Relaxed structures: C4H6Cl10Ge4

A uniaxial stress strained C4H6Cl10Ge4 along [010]. Positive strain is tensile. The atoms and the rest of the lattice relaxed, so that the only stress is the imposed one.

C4H6Cl10Ge4 (P-1), relaxed in r2SCAN+D3(BJ)-ATM (our DFT code):
{"group": "P-1", "cell": {"a": 6.237, "b": 8.467, "c": 9.144, "alpha": 88.57, "beta": 81.9, "gamma": 79.2}, "sites": [["C", "2i", 0.0311, 0.2906, 0.5291], ["C", "2i", 0.1493, 0.3379, 0.3807], ["Cl", "2i", 0.1049, 0.9086, 0.7918], ["Cl", "2i", 0.1518, 0.6282, 0.1153], ["Cl", "2i", 0.3354, 0.4767, 0.7075], ["Cl", "2i", 0.373, 0.2083, 0.0339], ["Cl", "2i", 0.3853, 0.9551, 0.3359], ["Ge", "2i", 0.0036, 0.4528, 0.6823], ["Ge", "2i", 0.1967, 0.1608, 0.2406], ["H", "2i", 0.1188, 0.1789, 0.572], ["H", "2i", 0.136, 0.7263, 0.4794], ["H", "2i", 0.3166, 0.3552, 0.3905]]}

C4H6Cl10Ge4 (P-1), relaxed in LDA (CP2K):
{"group": "P-1", "cell": {"a": 6.023, "b": 8.03, "c": 8.799, "alpha": 88.89, "beta": 84.04, "gamma": 80.22}, "sites": [["C", "2i", 0.0369, 0.2814, 0.5299], ["C", "2i", 0.1568, 0.3352, 0.3813], ["Cl", "2i", 0.105, 0.9217, 0.801], ["Cl", "2i", 0.1549, 0.6337, 0.1078], ["Cl", "2i", 0.3396, 0.4861, 0.7187], ["Cl", "2i", 0.3788, 0.2101, 0.0266], ["Cl", "2i", 0.402, 0.9398, 0.3333], ["Ge", "2i", 0.0018, 0.4504, 0.6866], ["Ge", "2i", 0.2051, 0.1544, 0.2356], ["H", "2i", 0.1298, 0.1646, 0.5771], ["H", "2i", 0.1344, 0.7432, 0.4842], ["H", "2i", 0.3293, 0.3583, 0.3962]]}

C4H6Cl10Ge4 (P-1), -1% uniaxial strain along [010], relaxed in HSE06+D3 (VASP):
{"group": "P-1", "cell": {"a": 6.398, "b": 8.469, "c": 9.347, "alpha": 88.41, "beta": 81.3, "gamma": 79.8}, "sites": [["C", "2i", 0.0345, 0.2917, 0.5284], ["C", "2i", 0.1457, 0.3405, 0.3814], ["Cl", "2i", 0.0927, 0.9106, 0.7889], ["Cl", "2i", 0.1446, 0.6307, 0.1234], ["Cl", "2i", 0.3281, 0.479, 0.7036], ["Cl", "2i", 0.3719, 0.2115, 0.0431], ["Cl", "2i", 0.3815, 0.9615, 0.3383], ["Ge", "2i", 0.0072, 0.4526, 0.6786], ["Ge", "2i", 0.1968, 0.1633, 0.2449], ["H", "2i", 0.1222, 0.1812, 0.5692], ["H", "2i", 0.1281, 0.7284, 0.477], ["H", "2i", 0.3077, 0.3621, 0.3887]]}

C4H6Cl10Ge4 (P-1), -1% uniaxial strain along [010], relaxed in rVV10 (our DFT code):
{"group": "P-1", "cell": {"a": 6.206, "b": 8.217, "c": 9.092, "alpha": 88.51, "beta": 83.73, "gamma": 80.28}, "sites": [["C", "2i", 0.0418, 0.2798, 0.5296], ["C", "2i", 0.1574, 0.335, 0.3837], ["Cl", "2i", 0.0975, 0.9233, 0.8022], ["Cl", "2i", 0.1477, 0.6342, 0.109], ["Cl", "2i", 0.3397, 0.4912, 0.7148], ["Cl", "2i", 0.3857, 0.2121, 0.0313], ["Cl", "2i", 0.4036, 0.9377, 0.3349], ["Ge", "2i", 0.0052, 0.4509, 0.6851], ["Ge", "2i", 0.209, 0.1535, 0.2377], ["H", "2i", 0.1243, 0.7444, 0.4821], ["H", "2i", 0.1352, 0.168, 0.5758], ["H", "2i", 0.324, 0.3585, 0.3964]]}

C4H6Cl10Ge4 (P-1), -1% uniaxial strain along [010], relaxed in r2SCAN+D3(BJ) (our DFT code):
{"group": "P-1", "cell": {"a": 6.226, "b": 8.325, "c": 9.124, "alpha": 89.0, "beta": 82.86, "gamma": 79.95}, "sites": [["C", "2i", 0.0325, 0.2871, 0.5275], ["C", "2i", 0.1509, 0.3376, 0.3812], ["Cl", "2i", 0.1002, 0.9145, 0.7974], ["Cl", "2i", 0.1497, 0.6315, 0.1164], ["Cl", "2i", 0.3341, 0.4807, 0.7105], ["Cl", "2i", 0.3759, 0.2105, 0.0347], ["Cl", "2i", 0.3903, 0.9515, 0.3342], ["Ge", "2i", 0.0034, 0.4515, 0.6822], ["Ge", "2i", 0.2004, 0.159, 0.2391], ["H", "2i", 0.1204, 0.1743, 0.5704], ["H", "2i", 0.1337, 0.7321, 0.4838], ["H", "2i", 0.3169, 0.3578, 0.3939]]}

C4H6Cl10Ge4 (P-1), -1% uniaxial strain along [010], relaxed in r2SCAN+D3(BJ)-ATM (our DFT code):
{"group": "P-1", "cell": {"a": 6.248, "b": 8.392, "c": 9.156, "alpha": 88.82, "beta": 82.34, "gamma": 79.65}, "sites": [["C", "2i", 0.0318, 0.2888, 0.5279], ["C", "2i", 0.1497, 0.3381, 0.3808], ["Cl", "2i", 0.1019, 0.9115, 0.7947], ["Cl", "2i", 0.1503, 0.6304, 0.1169], ["Cl", "2i", 0.3339, 0.4786, 0.7084], ["Cl", "2i", 0.3739, 0.2099, 0.0347], ["Cl", "2i", 0.3872, 0.9538, 0.3346], ["Ge", "2i", 0.0036, 0.4519, 0.6817], ["Ge", "2i", 0.1983, 0.1602, 0.2398], ["H", "2i", 0.1194, 0.1766, 0.5704], ["H", "2i", 0.1343, 0.7295, 0.482], ["H", "2i", 0.3159, 0.357, 0.3921]]}

C4H6Cl10Ge4 (P-1), -1% uniaxial strain along [010], relaxed in LDA (CP2K):
{"group": "P-1", "cell": {"a": 6.038, "b": 7.946, "c": 8.815, "alpha": 89.04, "beta": 84.46, "gamma": 80.74}, "sites": [["C", "2i", 0.0393, 0.279, 0.529], ["C", "2i", 0.1574, 0.3358, 0.3817], ["Cl", "2i", 0.1013, 0.9242, 0.8038], ["Cl", "2i", 0.1515, 0.6363, 0.1092], ["Cl", "2i", 0.3386, 0.4893, 0.7191], ["Cl", "2i", 0.3809, 0.2123, 0.028], ["Cl", "2i", 0.404, 0.9388, 0.3327], ["Ge", "2i", 0.0028, 0.4493, 0.6859], ["Ge", "2i", 0.2074, 0.1543, 0.2352], ["H", "2i", 0.1305, 0.7483, 0.4861], ["H", "2i", 0.1335, 0.1621, 0.5758], ["H", "2i", 0.3284, 0.3617, 0.3976]]}

C4H6Cl10Ge4 (P-1), -0.5% uniaxial strain along [010], relaxed in HSE06+D3 (VASP):
{"group": "P-1", "cell": {"a": 6.396, "b": 8.512, "c": 9.358, "alpha": 88.12, "beta": 80.96, "gamma": 79.28}, "sites": [["C", "2i", 0.035, 0.2925, 0.529], ["C", "2i", 0.1462, 0.3404, 0.3814], ["Cl", "2i", 0.0933, 0.9082, 0.7864], ["Cl", "2i", 0.1452, 0.6301, 0.1231], ["Cl", "2i", 0.3285, 0.4775, 0.7029], ["Cl", "2i", 0.3721, 0.2111, 0.0431], ["Cl", "2i", 0.3821, 0.9614, 0.3388], ["Ge", "2i", 0.0071, 0.4527, 0.6785], ["Ge", "2i", 0.197, 0.1637, 0.2457], ["H", "2i", 0.1233, 0.182, 0.5699], ["H", "2i", 0.128, 0.7268, 0.4755], ["H", "2i", 0.3089, 0.3607, 0.3878]]}

C4H6Cl10Ge4 (P-1), -0.5% uniaxial strain along [010], relaxed in rVV10 (our DFT code):
{"group": "P-1", "cell": {"a": 6.191, "b": 8.258, "c": 9.087, "alpha": 88.47, "beta": 83.7, "gamma": 80.02}, "sites": [["C", "2i", 0.0403, 0.281, 0.5299], ["C", "2i", 0.1571, 0.3346, 0.3837], ["Cl", "2i", 0.1011, 0.9218, 0.8002], ["Cl", "2i", 0.1504, 0.6332, 0.1091], ["Cl", "2i", 0.3399, 0.4889, 0.7163], ["Cl", "2i", 0.3827, 0.2107, 0.0307], ["Cl", "2i", 0.4023, 0.938, 0.335], ["Ge", "2i", 0.0043, 0.4512, 0.6854], ["Ge", "2i", 0.2071, 0.1536, 0.2382], ["H", "2i", 0.1266, 0.7418, 0.4819], ["H", "2i", 0.133, 0.1691, 0.5763], ["H", "2i", 0.3248, 0.3565, 0.3963]]}

C4H6Cl10Ge4 (P-1), -0.5% uniaxial strain along [010], relaxed in r2SCAN+D3(BJ) (our DFT code):
{"group": "P-1", "cell": {"a": 6.225, "b": 8.366, "c": 9.125, "alpha": 88.74, "beta": 82.56, "gamma": 79.47}, "sites": [["C", "2i", 0.0333, 0.2879, 0.5285], ["C", "2i", 0.1515, 0.3374, 0.3813], ["Cl", "2i", 0.101, 0.9125, 0.7949], ["Cl", "2i", 0.151, 0.6305, 0.1159], ["Cl", "2i", 0.334, 0.4797, 0.7106], ["Cl", "2i", 0.3753, 0.2098, 0.0345], ["Cl", "2i", 0.3908, 0.9513, 0.3347], ["Ge", "2i", 0.0033, 0.4519, 0.6824], ["Ge", "2i", 0.2003, 0.1592, 0.2399], ["H", "2i", 0.1219, 0.1755, 0.5717], ["H", "2i", 0.1332, 0.7307, 0.482], ["H", "2i", 0.3181, 0.3563, 0.3929]]}

C4H6Cl10Ge4 (P-1), -0.5% uniaxial strain along [010], relaxed in r2SCAN+D3(BJ)-ATM (our DFT code):
{"group": "P-1", "cell": {"a": 6.244, "b": 8.435, "c": 9.152, "alpha": 88.62, "beta": 82.09, "gamma": 79.26}, "sites": [["C", "2i", 0.0318, 0.2898, 0.5287], ["C", "2i", 0.15, 0.3379, 0.3809], ["Cl", "2i", 0.103, 0.9095, 0.7927], ["Cl", "2i", 0.1517, 0.6292, 0.1161], ["Cl", "2i", 0.334, 0.4773, 0.7086], ["Cl", "2i", 0.3735, 0.2092, 0.0345], ["Cl", "2i", 0.3871, 0.954, 0.3352], ["Ge", "2i", 0.0033, 0.4523, 0.6821], ["Ge", "2i", 0.1979, 0.1605, 0.2404], ["H", "2i", 0.1195, 0.1777, 0.5715], ["H", "2i", 0.1348, 0.7276, 0.4806], ["H", "2i", 0.3167, 0.3556, 0.3914]]}

C4H6Cl10Ge4 (P-1), -0.5% uniaxial strain along [010], relaxed in LDA (CP2K):
{"group": "P-1", "cell": {"a": 6.035, "b": 7.986, "c": 8.807, "alpha": 88.94, "beta": 84.22, "gamma": 80.45}, "sites": [["C", "2i", 0.0393, 0.2801, 0.5296], ["C", "2i", 0.1573, 0.3356, 0.3814], ["Cl", "2i", 0.1024, 0.9231, 0.8022], ["Cl", "2i", 0.1527, 0.6353, 0.1085], ["Cl", "2i", 0.3389, 0.4883, 0.7194], ["Cl", "2i", 0.3803, 0.2112, 0.0274], ["Cl", "2i", 0.4033, 0.9391, 0.333], ["Ge", "2i", 0.0028, 0.45, 0.6863], ["Ge", "2i", 0.2066, 0.1543, 0.2354], ["H", "2i", 0.1309, 0.7465, 0.4844], ["H", "2i", 0.1337, 0.1635, 0.5766], ["H", "2i", 0.3288, 0.3604, 0.3963]]}

C4H6Cl10Ge4 (P-1), +0.5% uniaxial strain along [010], relaxed in HSE06+D3 (VASP):
{"group": "P-1", "cell": {"a": 6.378, "b": 8.598, "c": 9.341, "alpha": 88.14, "beta": 80.51, "gamma": 79.16}, "sites": [["C", "2i", 0.0305, 0.2949, 0.5296], ["C", "2i", 0.1441, 0.3402, 0.381], ["Cl", "2i", 0.1015, 0.9057, 0.782], ["Cl", "2i", 0.1506, 0.6266, 0.1216], ["Cl", "2i", 0.3295, 0.4739, 0.7022], ["Cl", "2i", 0.366, 0.2084, 0.0409], ["Cl", "2i", 0.3768, 0.964, 0.3392], ["Ge", "2i", 0.0054, 0.4536, 0.6791], ["Ge", "2i", 0.1917, 0.1642, 0.246], ["H", "2i", 0.1164, 0.1848, 0.5707], ["H", "2i", 0.1342, 0.7218, 0.4742], ["H", "2i", 0.3084, 0.358, 0.3866]]}

C4H6Cl10Ge4 (P-1), +0.5% uniaxial strain along [010], relaxed in rVV10 (our DFT code):
{"group": "P-1", "cell": {"a": 6.183, "b": 8.342, "c": 9.068, "alpha": 88.13, "beta": 82.98, "gamma": 79.39}, "sites": [["C", "2i", 0.039, 0.2831, 0.5314], ["C", "2i", 0.1564, 0.3341, 0.3833], ["Cl", "2i", 0.1018, 0.9195, 0.7985], ["Cl", "2i", 0.1505, 0.6304, 0.1064], ["Cl", "2i", 0.3424, 0.4864, 0.7128], ["Cl", "2i", 0.3842, 0.2093, 0.0295], ["Cl", "2i", 0.4013, 0.9393, 0.3365], ["Ge", "2i", 0.0046, 0.4523, 0.686], ["Ge", "2i", 0.2063, 0.1539, 0.2386], ["H", "2i", 0.1291, 0.7376, 0.4784], ["H", "2i", 0.1315, 0.1714, 0.5781], ["H", "2i", 0.3252, 0.3539, 0.394]]}

C4H6Cl10Ge4 (P-1), +0.5% uniaxial strain along [010], relaxed in r2SCAN+D3(BJ) (our DFT code):
{"group": "P-1", "cell": {"a": 6.21, "b": 8.451, "c": 9.111, "alpha": 88.49, "beta": 81.95, "gamma": 79.02}, "sites": [["C", "2i", 0.0304, 0.2902, 0.5296], ["C", "2i", 0.1502, 0.3371, 0.3809], ["Cl", "2i", 0.1056, 0.9092, 0.7919], ["Cl", "2i", 0.1529, 0.6274, 0.1136], ["Cl", "2i", 0.3364, 0.4763, 0.7079], ["Cl", "2i", 0.374, 0.2077, 0.0331], ["Cl", "2i", 0.3873, 0.9531, 0.3361], ["Ge", "2i", 0.0029, 0.4528, 0.6829], ["Ge", "2i", 0.1975, 0.1598, 0.2404], ["H", "2i", 0.1176, 0.1779, 0.573], ["H", "2i", 0.1377, 0.7258, 0.4795], ["H", "2i", 0.3183, 0.3536, 0.3912]]}

C4H6Cl10Ge4 (P-1), +0.5% uniaxial strain along [010], relaxed in r2SCAN+D3(BJ)-ATM (our DFT code):
{"group": "P-1", "cell": {"a": 6.227, "b": 8.52, "c": 9.135, "alpha": 88.4, "beta": 81.52, "gamma": 78.82}, "sites": [["C", "2i", 0.0292, 0.292, 0.53], ["C", "2i", 0.1489, 0.3375, 0.3807], ["Cl", "2i", 0.1078, 0.9062, 0.7899], ["Cl", "2i", 0.154, 0.6258, 0.1138], ["Cl", "2i", 0.3364, 0.4744, 0.7063], ["Cl", "2i", 0.3723, 0.2071, 0.0332], ["Cl", "2i", 0.3836, 0.9555, 0.3365], ["Ge", "2i", 0.0028, 0.4534, 0.6827], ["Ge", "2i", 0.1952, 0.1611, 0.2411], ["H", "2i", 0.116, 0.1803, 0.5731], ["H", "2i", 0.1389, 0.7231, 0.4779], ["H", "2i", 0.3171, 0.353, 0.3897]]}

C4H6Cl10Ge4 (P-1), +0.5% uniaxial strain along [010], relaxed in LDA (CP2K):
{"group": "P-1", "cell": {"a": 6.019, "b": 8.066, "c": 8.793, "alpha": 88.67, "beta": 83.68, "gamma": 79.86}, "sites": [["C", "2i", 0.0373, 0.2822, 0.5307], ["C", "2i", 0.157, 0.3351, 0.3811], ["Cl", "2i", 0.104, 0.9202, 0.8007], ["Cl", "2i", 0.1536, 0.6328, 0.1065], ["Cl", "2i", 0.3411, 0.4853, 0.7167], ["Cl", "2i", 0.3812, 0.2101, 0.0264], ["Cl", "2i", 0.4025, 0.9404, 0.334], ["Ge", "2i", 0.0024, 0.4509, 0.6868], ["Ge", "2i", 0.2059, 0.1548, 0.2358], ["H", "2i", 0.1309, 0.1657, 0.578], ["H", "2i", 0.1343, 0.7419, 0.4823], ["H", "2i", 0.3297, 0.3575, 0.395]]}

C4H6Cl10Ge4 (P-1), +1% uniaxial strain along [010], relaxed in HSE06+D3 (VASP):
{"group": "P-1", "cell": {"a": 6.369, "b": 8.641, "c": 9.335, "alpha": 88.04, "beta": 80.33, "gamma": 78.92}, "sites": [["C", "2i", 0.0297, 0.2959, 0.5301], ["C", "2i", 0.144, 0.3403, 0.381], ["Cl", "2i", 0.1011, 0.9035, 0.7832], ["Cl", "2i", 0.1502, 0.6253, 0.1206], ["Cl", "2i", 0.3308, 0.4729, 0.7012], ["Cl", "2i", 0.3695, 0.2084, 0.0413], ["Cl", "2i", 0.3758, 0.9649, 0.3402], ["Ge", "2i", 0.0056, 0.454, 0.6793], ["Ge", "2i", 0.1922, 0.1649, 0.2461], ["H", "2i", 0.1155, 0.1859, 0.5712], ["H", "2i", 0.1356, 0.7197, 0.4733], ["H", "2i", 0.3087, 0.3574, 0.3863]]}

C4H6Cl10Ge4 (P-1), +1% uniaxial strain along [010], relaxed in rVV10 (our DFT code):
{"group": "P-1", "cell": {"a": 6.169, "b": 8.383, "c": 9.068, "alpha": 88.0, "beta": 82.87, "gamma": 79.08}, "sites": [["C", "2i", 0.0378, 0.2842, 0.532], ["C", "2i", 0.1567, 0.3337, 0.3836], ["Cl", "2i", 0.1054, 0.9172, 0.7955], ["Cl", "2i", 0.1537, 0.6295, 0.1063], ["Cl", "2i", 0.3419, 0.4846, 0.7144], ["Cl", "2i", 0.3816, 0.2081, 0.0295], ["Cl", "2i", 0.4002, 0.9391, 0.3369], ["Ge", "2i", 0.0033, 0.4527, 0.6863], ["Ge", "2i", 0.2049, 0.154, 0.2396], ["H", "2i", 0.1295, 0.1725, 0.579], ["H", "2i", 0.1311, 0.735, 0.478], ["H", "2i", 0.3265, 0.3519, 0.3942]]}

C4H6Cl10Ge4 (P-1), +1% uniaxial strain along [010], relaxed in r2SCAN+D3(BJ) (our DFT code):
{"group": "P-1", "cell": {"a": 6.197, "b": 8.493, "c": 9.111, "alpha": 88.36, "beta": 81.71, "gamma": 78.75}, "sites": [["C", "2i", 0.0289, 0.2913, 0.5301], ["C", "2i", 0.15, 0.3369, 0.381], ["Cl", "2i", 0.1076, 0.9071, 0.7908], ["Cl", "2i", 0.1545, 0.6262, 0.1129], ["Cl", "2i", 0.3371, 0.4747, 0.7074], ["Cl", "2i", 0.3741, 0.2072, 0.0331], ["Cl", "2i", 0.3861, 0.9535, 0.3366], ["Ge", "2i", 0.0022, 0.4532, 0.6831], ["Ge", "2i", 0.1967, 0.1602, 0.2409], ["H", "2i", 0.1155, 0.179, 0.5737], ["H", "2i", 0.1399, 0.7233, 0.4786], ["H", "2i", 0.3189, 0.3522, 0.3909]]}

C4H6Cl10Ge4 (P-1), +1% uniaxial strain along [010], relaxed in r2SCAN+D3(BJ)-ATM (our DFT code):
{"group": "P-1", "cell": {"a": 6.216, "b": 8.563, "c": 9.136, "alpha": 88.22, "beta": 81.22, "gamma": 78.5}, "sites": [["C", "2i", 0.0281, 0.2931, 0.5306], ["C", "2i", 0.1487, 0.3373, 0.3807], ["Cl", "2i", 0.1105, 0.9037, 0.7878], ["Cl", "2i", 0.1558, 0.6244, 0.113], ["Cl", "2i", 0.3372, 0.4725, 0.7057], ["Cl", "2i", 0.3716, 0.2063, 0.0329], ["Cl", "2i", 0.3823, 0.9559, 0.3371], ["Ge", "2i", 0.0023, 0.4537, 0.6829], ["Ge", "2i", 0.194, 0.1615, 0.2417], ["H", "2i", 0.1145, 0.1814, 0.5738], ["H", "2i", 0.1408, 0.7207, 0.4766], ["H", "2i", 0.3179, 0.3515, 0.3891]]}

C4H6Cl10Ge4 (P-1), +1% uniaxial strain along [010], relaxed in LDA (CP2K):
{"group": "P-1", "cell": {"a": 6.01, "b": 8.107, "c": 8.788, "alpha": 88.53, "beta": 83.43, "gamma": 79.6}, "sites": [["C", "2i", 0.0362, 0.2833, 0.5313], ["C", "2i", 0.1565, 0.3348, 0.381], ["Cl", "2i", 0.1066, 0.9187, 0.7986], ["Cl", "2i", 0.1551, 0.6315, 0.1056], ["Cl", "2i", 0.342, 0.4837, 0.7162], ["Cl", "2i", 0.3798, 0.209, 0.0258], ["Cl", "2i", 0.4011, 0.9409, 0.3348], ["Ge", "2i", 0.0021, 0.4513, 0.6871], ["Ge", "2i", 0.2043, 0.155, 0.2363], ["H", "2i", 0.1291, 0.1668, 0.5787], ["H", "2i", 0.1363, 0.7393, 0.4809], ["H", "2i", 0.3301, 0.356, 0.3941]]}

C4H6Cl10Ge4 (P-1), +1% uniaxial strain along [010], other dimensions held, relaxed in HSE06+D3 (VASP):
{"group": "P-1", "cell": {"a": 6.396, "b": 8.641, "c": 9.347, "alpha": 88.43, "beta": 80.96, "gamma": 79.51}, "sites": [["C", "2i", 0.0293, 0.2962, 0.5293], ["C", "2i", 0.1427, 0.3411, 0.3815], ["Cl", "2i", 0.0999, 0.9052, 0.7848], ["Cl", "2i", 0.148, 0.6253, 0.1224], ["Cl", "2i", 0.3292, 0.4751, 0.7022], ["Cl", "2i", 0.3669, 0.2093, 0.0428], ["Cl", "2i", 0.3744, 0.9675, 0.3407], ["Ge", "2i", 0.0059, 0.4544, 0.6788], ["Ge", "2i", 0.1913, 0.1656, 0.2463], ["H", "2i", 0.1143, 0.1869, 0.5705], ["H", "2i", 0.1348, 0.7206, 0.4754], ["H", "2i", 0.3061, 0.3596, 0.3882]]}

C4H6Cl10Ge4 (P-1), +1% uniaxial strain along [010], other dimensions held, relaxed in rVV10 (our DFT code):
{"group": "P-1", "cell": {"a": 6.184, "b": 8.384, "c": 9.081, "alpha": 88.36, "beta": 83.42, "gamma": 79.66}, "sites": [["C", "2i", 0.0379, 0.2843, 0.5309], ["C", "2i", 0.1558, 0.3347, 0.3837], ["Cl", "2i", 0.1047, 0.9181, 0.798], ["Cl", "2i", 0.1524, 0.63, 0.1083], ["Cl", "2i", 0.3413, 0.4861, 0.7154], ["Cl", "2i", 0.381, 0.2092, 0.0306], ["Cl", "2i", 0.3987, 0.9414, 0.3364], ["Ge", "2i", 0.0038, 0.4528, 0.6858], ["Ge", "2i", 0.2043, 0.155, 0.2391], ["H", "2i", 0.1296, 0.1735, 0.5779], ["H", "2i", 0.13, 0.7365, 0.48], ["H", "2i", 0.3245, 0.3544, 0.3954]]}

C4H6Cl10Ge4 (P-1), +1% uniaxial strain along [010], other dimensions held, relaxed in r2SCAN+D3(BJ) (our DFT code):
{"group": "P-1", "cell": {"a": 6.221, "b": 8.494, "c": 9.125, "alpha": 88.78, "beta": 82.36, "gamma": 79.4}, "sites": [["C", "2i", 0.0278, 0.2916, 0.5288], ["C", "2i", 0.1482, 0.338, 0.3811], ["Cl", "2i", 0.1079, 0.9079, 0.793], ["Cl", "2i", 0.1532, 0.6266, 0.1152], ["Cl", "2i", 0.3359, 0.4755, 0.7087], ["Cl", "2i", 0.3712, 0.2079, 0.0341], ["Cl", "2i", 0.3833, 0.9566, 0.3365], ["Ge", "2i", 0.0025, 0.453, 0.6825], ["Ge", "2i", 0.1948, 0.1614, 0.2405], ["H", "2i", 0.1134, 0.1798, 0.5721], ["H", "2i", 0.14, 0.7239, 0.4813], ["H", "2i", 0.3158, 0.3546, 0.3925]]}

C4H6Cl10Ge4 (P-1), +1% uniaxial strain along [010], other dimensions held, relaxed in r2SCAN+D3(BJ)-ATM (our DFT code):
{"group": "P-1", "cell": {"a": 6.235, "b": 8.563, "c": 9.142, "alpha": 88.59, "beta": 81.83, "gamma": 79.08}, "sites": [["C", "2i", 0.0272, 0.2933, 0.5295], ["C", "2i", 0.1474, 0.3381, 0.3808], ["Cl", "2i", 0.1108, 0.9044, 0.7901], ["Cl", "2i", 0.1553, 0.625, 0.1151], ["Cl", "2i", 0.3356, 0.4736, 0.7074], ["Cl", "2i", 0.3691, 0.207, 0.0338], ["Cl", "2i", 0.3794, 0.9582, 0.3369], ["Ge", "2i", 0.0022, 0.4537, 0.6824], ["Ge", "2i", 0.1923, 0.1624, 0.2413], ["H", "2i", 0.1126, 0.1822, 0.5727], ["H", "2i", 0.1408, 0.7213, 0.4792], ["H", "2i", 0.3154, 0.3534, 0.3907]]}

C4H6Cl10Ge4 (P-1), +1% uniaxial strain along [010], other dimensions held, relaxed in LDA (CP2K):
{"group": "P-1", "cell": {"a": 6.024, "b": 8.108, "c": 8.796, "alpha": 88.81, "beta": 84.04, "gamma": 80.06}, "sites": [["C", "2i", 0.0353, 0.2835, 0.5305], ["C", "2i", 0.1557, 0.3355, 0.3815], ["Cl", "2i", 0.1064, 0.9193, 0.8], ["Cl", "2i", 0.1549, 0.6316, 0.1074], ["Cl", "2i", 0.3404, 0.4846, 0.7183], ["Cl", "2i", 0.3781, 0.2097, 0.0271], ["Cl", "2i", 0.4001, 0.943, 0.3348], ["Ge", "2i", 0.0017, 0.4513, 0.6867], ["Ge", "2i", 0.2037, 0.1558, 0.2364], ["H", "2i", 0.1273, 0.1675, 0.5781], ["H", "2i", 0.1364, 0.7398, 0.4835], ["H", "2i", 0.3285, 0.3575, 0.3964]]}
